Relaxed structures: Bi2Ir2O7

In Bi2Ir2O7, every Ir atom was replaced by Mo, Ta or Os. Each began in the structure of Bi2Ir2O7, and the atoms and the lattice relaxed within its symmetry.

Bi2Ir2O7 (Fd-3m), relaxed in r2SCAN (VASP):
{"group": "Fd-3m", "origin": 2, "cell": {"a": 10.361}, "sites": [["Bi", "16c", 0, 0, 0], ["Ir", "16d", 0, 0, 0.5], ["O", "8a", 0.125, 0.125, 0.125], ["O", "48f", 0.0816, 0.375, 0.875]]}

Bi2Ir2O7 (Fd-3m), relaxed in PBEsol (GPAW):
{"group": "Fd-3m", "origin": 2, "cell": {"a": 10.297}, "sites": [["Bi", "16c", 0, 0, 0], ["Ir", "16d", 0, 0, 0.5], ["O", "8a", 0.125, 0.125, 0.125], ["O", "48f", 0.0803, 0.375, 0.875]]}

Bi2Mo2O7 (Fd-3m), spin-polarized, unstable to distortion according to a learned potential, relaxed in r2SCAN (VASP):
{"group": "Fd-3m", "origin": 2, "cell": {"a": 10.499}, "sites": [["Bi", "16c", 0, 0, 0], ["Mo", "16d", 0, 0, 0.5], ["O", "8a", 0.125, 0.125, 0.125], ["O", "48f", 0.0783, 0.375, 0.875]]}

Bi2Mo2O7 (Fd-3m), spin-polarized, unstable to distortion according to a learned potential, relaxed in PBEsol (GPAW):
{"group": "Fd-3m", "origin": 2, "cell": {"a": 10.444}, "sites": [["Bi", "16c", 0, 0, 0], ["Mo", "16d", 0, 0, 0.5], ["O", "8a", 0.125, 0.125, 0.125], ["O", "48f", 0.0771, 0.375, 0.875]]}

Bi2Ta2O7 (Fd-3m), unstable to distortion according to a learned potential, relaxed in PBEsol (GPAW):
{"group": "Fd-3m", "origin": 2, "cell": {"a": 10.651}, "sites": [["Bi", "16c", 0, 0, 0], ["O", "8a", 0.125, 0.125, 0.125], ["O", "48f", 0.0663, 0.375, 0.875], ["Ta", "16d", 0, 0, 0.5]]}

Bi2Os2O7 (Fd-3m), relaxed in r2SCAN (VASP):
{"group": "Fd-3m", "origin": 2, "cell": {"a": 10.378}, "sites": [["Bi", "16c", 0, 0, 0], ["O", "8a", 0.125, 0.125, 0.125], ["O", "48f", 0.0778, 0.375, 0.875], ["Os", "16d", 0, 0, 0.5]]}

Bi2Os2O7 (Fd-3m), relaxed in PBEsol (GPAW):
{"group": "Fd-3m", "origin": 2, "cell": {"a": 10.309}, "sites": [["Bi", "16c", 0, 0, 0], ["O", "8a", 0.125, 0.125, 0.125], ["O", "48f", 0.0757, 0.375, 0.875], ["Os", "16d", 0, 0, 0.5]]}

Bi2Ta2O7 (Fd-3m), held on the lattice of Bi2Ir2O7, relaxed in r2SCAN (VASP):
{"group": "Fd-3m", "origin": 2, "cell": {"a": 10.362}, "sites": [["Bi", "16c", 0, 0, 0], ["O", "8a", 0.125, 0.125, 0.125], ["O", "48f", 0.082, 0.375, 0.875], ["Ta", "16d", 0, 0, 0.5]]}

Bi2Ta2O7 (Fd-3m), held on the lattice of Bi2Ir2O7, relaxed in PBEsol (GPAW):
{"group": "Fd-3m", "origin": 2, "cell": {"a": 10.297}, "sites": [["Bi", "16c", 0, 0, 0], ["O", "8a", 0.125, 0.125, 0.125], ["O", "48f", 0.084, 0.375, 0.875], ["Ta", "16d", 0, 0, 0.5]]}
